Relaxed structures: Ba4CaTe5

Biaxial strain was applied to Ba4CaTe5 in the (110) plane. Positive strain is tensile. Indices refer to the conventional cell of the ordered crystal (I4/mmm). On the cubic axes of the simpler crystal in which Ca and Ba aren't told apart, (110) is of the type {100}. The atoms and the rest of the lattice relaxed, so that the only stress is the imposed one.

Ba4CaTe5 (I4/mmm), relaxed in PBE0 (our DFT code):
{"group": "I4/mmm", "cell": {"a": 4.913, "c": 34.518}, "sites": [["Ba", "4e", 0, 0, 0.1981], ["Ba", "4e", 0, 0, 0.4026], ["Ca", "2a", 0, 0, 0], ["Te", "2b", 0, 0, 0.5], ["Te", "4e", 0, 0, 0.0944], ["Te", "4e", 0, 0, 0.3003]]}

Ba4CaTe5 (I4/mmm), relaxed in rev-vdW-DF2 (CP2K):
{"group": "I4/mmm", "cell": {"a": 4.903, "c": 34.43}, "sites": [["Ba", "4e", 0, 0, 0.198], ["Ba", "4e", 0, 0, 0.4022], ["Ca", "2a", 0, 0, 0], ["Te", "2b", 0, 0, 0.5], ["Te", "4e", 0, 0, 0.0942], ["Te", "4e", 0, 0, 0.3001]]}

Ba4CaTe5 (I4/mmm), +0.8% biaxial strain in the (110) plane, relaxed in HSE06 (our DFT code):
{"group": "Fmmm", "cell": {"a": 6.934, "b": 7.005, "c": 34.796}, "sites": [["Ba", "8i", 0, 0, 0.1982], ["Ba", "8i", 0, 0, 0.4028], ["Ca", "4a", 0, 0, 0], ["Te", "4b", 0, 0, 0.5], ["Te", "8i", 0, 0, 0.0943], ["Te", "8i", 0, 0, 0.3004]]}

Ba4CaTe5 (I4/mmm), +0.8% biaxial strain in the (110) plane, relaxed in r2SCAN (our DFT code):
{"group": "Fmmm", "cell": {"a": 6.952, "b": 7.023, "c": 34.873}, "sites": [["Ba", "8i", 0, 0, 0.1981], ["Ba", "8i", 0, 0, 0.4027], ["Ca", "4a", 0, 0, 0], ["Te", "4b", 0, 0, 0.5], ["Te", "8i", 0, 0, 0.0943], ["Te", "8i", 0, 0, 0.3004]]}

Ba4CaTe5 (I4/mmm), +0.8% biaxial strain in the (110) plane, relaxed in PBE0 (our DFT code):
{"group": "Fmmm", "cell": {"a": 6.933, "b": 7.004, "c": 34.794}, "sites": [["Ba", "8i", 0, 0, 0.1982], ["Ba", "8i", 0, 0, 0.4028], ["Ca", "4a", 0, 0, 0], ["Te", "4b", 0, 0, 0.5], ["Te", "8i", 0, 0, 0.0944], ["Te", "8i", 0, 0, 0.3004]]}

Ba4CaTe5 (I4/mmm), +1.6% biaxial strain in the (110) plane, relaxed in HSE06 (our DFT code):
{"group": "Fmmm", "cell": {"a": 6.918, "b": 7.061, "c": 35.073}, "sites": [["Ba", "8i", 0, 0, 0.1982], ["Ba", "8i", 0, 0, 0.403], ["Ca", "4a", 0, 0, 0], ["Te", "4b", 0, 0, 0.5], ["Te", "8i", 0, 0, 0.0943], ["Te", "8i", 0, 0, 0.3005]]}

Ba4CaTe5 (I4/mmm), +1.6% biaxial strain in the (110) plane, relaxed in PBEsol (our DFT code):
{"group": "Fmmm", "cell": {"a": 6.825, "b": 6.961, "c": 34.571}, "sites": [["Ba", "8i", 0, 0, 0.1982], ["Ba", "8i", 0, 0, 0.4027], ["Ca", "4a", 0, 0, 0], ["Te", "4b", 0, 0, 0.5], ["Te", "8i", 0, 0, 0.0944], ["Te", "8i", 0, 0, 0.3003]]}

Ba4CaTe5 (I4/mmm), +1.6% biaxial strain in the (110) plane, relaxed in r2SCAN (our DFT code):
{"group": "Fmmm", "cell": {"a": 6.937, "b": 7.079, "c": 35.149}, "sites": [["Ba", "8i", 0, 0, 0.1982], ["Ba", "8i", 0, 0, 0.4029], ["Ca", "4a", 0, 0, 0], ["Te", "4b", 0, 0, 0.5], ["Te", "8i", 0, 0, 0.0942], ["Te", "8i", 0, 0, 0.3005]]}

Ba4CaTe5 (I4/mmm), +1.6% biaxial strain in the (110) plane, relaxed in PBE0 (our DFT code):
{"group": "Fmmm", "cell": {"a": 6.918, "b": 7.06, "c": 35.07}, "sites": [["Ba", "8i", 0, 0, 0.1982], ["Ba", "8i", 0, 0, 0.403], ["Ca", "4a", 0, 0, 0], ["Te", "4b", 0, 0, 0.5], ["Te", "8i", 0, 0, 0.0943], ["Te", "8i", 0, 0, 0.3005]]}

Ba4CaTe5 (I4/mmm), +1.6% biaxial strain in the (110) plane, relaxed in rev-vdW-DF2 (CP2K):
{"group": "Fmmm", "cell": {"a": 6.91, "b": 7.045, "c": 34.982}, "sites": [["Ba", "8i", 0, 0, 0.1981], ["Ba", "8i", 0, 0, 0.4025], ["Ca", "4a", 0, 0, 0], ["Te", "4b", 0, 0, 0.5], ["Te", "8i", 0, 0, 0.0941], ["Te", "8i", 0, 0, 0.3002]]}

Ba4CaTe5 (I4/mmm), +2.4% biaxial strain in the (110) plane, relaxed in HSE06 (our DFT code):
{"group": "Fmmm", "cell": {"a": 6.903, "b": 7.116, "c": 35.349}, "sites": [["Ba", "8i", 0, 0, 0.1983], ["Ba", "8i", 0, 0, 0.4032], ["Ca", "4a", 0, 0, 0], ["Te", "4b", 0, 0, 0.5], ["Te", "8i", 0, 0, 0.0941], ["Te", "8i", 0, 0, 0.3006]]}

Ba4CaTe5 (I4/mmm), +2.4% biaxial strain in the (110) plane, relaxed in PBEsol (our DFT code):
{"group": "Fmmm", "cell": {"a": 6.812, "b": 7.016, "c": 34.843}, "sites": [["Ba", "8i", 0, 0, 0.1983], ["Ba", "8i", 0, 0, 0.4029], ["Ca", "4a", 0, 0, 0], ["Te", "4b", 0, 0, 0.5], ["Te", "8i", 0, 0, 0.0943], ["Te", "8i", 0, 0, 0.3004]]}

Ba4CaTe5 (I4/mmm), +2.4% biaxial strain in the (110) plane, relaxed in r2SCAN (our DFT code):
{"group": "Fmmm", "cell": {"a": 6.922, "b": 7.134, "c": 35.426}, "sites": [["Ba", "8i", 0, 0, 0.1982], ["Ba", "8i", 0, 0, 0.4031], ["Ca", "4a", 0, 0, 0], ["Te", "4b", 0, 0, 0.5], ["Te", "8i", 0, 0, 0.0941], ["Te", "8i", 0, 0, 0.3006]]}

Ba4CaTe5 (I4/mmm), +2.4% biaxial strain in the (110) plane, relaxed in PBE0 (our DFT code):
{"group": "Fmmm", "cell": {"a": 6.902, "b": 7.115, "c": 35.346}, "sites": [["Ba", "8i", 0, 0, 0.1983], ["Ba", "8i", 0, 0, 0.4032], ["Ca", "4a", 0, 0, 0], ["Te", "4b", 0, 0, 0.5], ["Te", "8i", 0, 0, 0.0942], ["Te", "8i", 0, 0, 0.3006]]}

Ba4CaTe5 (I4/mmm), +2.4% biaxial strain in the (110) plane, relaxed in rev-vdW-DF2 (CP2K):
{"group": "Fmmm", "cell": {"a": 6.898, "b": 7.101, "c": 35.258}, "sites": [["Ba", "8i", 0, 0, 0.1982], ["Ba", "8i", 0, 0, 0.4027], ["Ca", "4a", 0, 0, 0], ["Te", "4b", 0, 0, 0.5], ["Te", "8i", 0, 0, 0.094], ["Te", "8i", 0, 0, 0.3003]]}

Ba4CaTe5 (I4/mmm), +2.4% biaxial strain in the (110) plane, other dimensions held, relaxed in HSE06 (our DFT code):
{"group": "Fmmm", "cell": {"a": 6.95, "b": 7.116, "c": 35.349}, "sites": [["Ba", "8i", 0, 0, 0.1983], ["Ba", "8i", 0, 0, 0.4032], ["Ca", "4a", 0, 0, 0], ["Te", "4b", 0, 0, 0.5], ["Te", "8i", 0, 0, 0.0941], ["Te", "8i", 0, 0, 0.3006]]}

Ba4CaTe5 (I4/mmm), +2.4% biaxial strain in the (110) plane, other dimensions held, relaxed in PBEsol (our DFT code):
{"group": "Fmmm", "cell": {"a": 6.851, "b": 7.016, "c": 34.843}, "sites": [["Ba", "8i", 0, 0, 0.1983], ["Ba", "8i", 0, 0, 0.4029], ["Ca", "4a", 0, 0, 0], ["Te", "4b", 0, 0, 0.5], ["Te", "8i", 0, 0, 0.0943], ["Te", "8i", 0, 0, 0.3004]]}

Ba4CaTe5 (I4/mmm), +2.4% biaxial strain in the (110) plane, other dimensions held, relaxed in r2SCAN (our DFT code):
{"group": "Fmmm", "cell": {"a": 6.967, "b": 7.134, "c": 35.426}, "sites": [["Ba", "8i", 0, 0, 0.1982], ["Ba", "8i", 0, 0, 0.4032], ["Ca", "4a", 0, 0, 0], ["Te", "4b", 0, 0, 0.5], ["Te", "8i", 0, 0, 0.0941], ["Te", "8i", 0, 0, 0.3006]]}

Ba4CaTe5 (I4/mmm), +2.4% biaxial strain in the (110) plane, other dimensions held, relaxed in PBE0 (our DFT code):
{"group": "Fmmm", "cell": {"a": 6.949, "b": 7.115, "c": 35.346}, "sites": [["Ba", "8i", 0, 0, 0.1983], ["Ba", "8i", 0, 0, 0.4032], ["Ca", "4a", 0, 0, 0], ["Te", "4b", 0, 0, 0.5], ["Te", "8i", 0, 0, 0.0942], ["Te", "8i", 0, 0, 0.3006]]}

Ba4CaTe5 (I4/mmm), +2.4% biaxial strain in the (110) plane, other dimensions held, relaxed in rev-vdW-DF2 (CP2K):
{"group": "Fmmm", "cell": {"a": 6.934, "b": 7.101, "c": 35.258}, "sites": [["Ba", "8i", 0, 0, 0.1982], ["Ba", "8i", 0, 0, 0.4027], ["Ca", "4a", 0, 0, 0], ["Te", "4b", 0, 0, 0.5], ["Te", "8i", 0, 0, 0.094], ["Te", "8i", 0, 0, 0.3003]]}
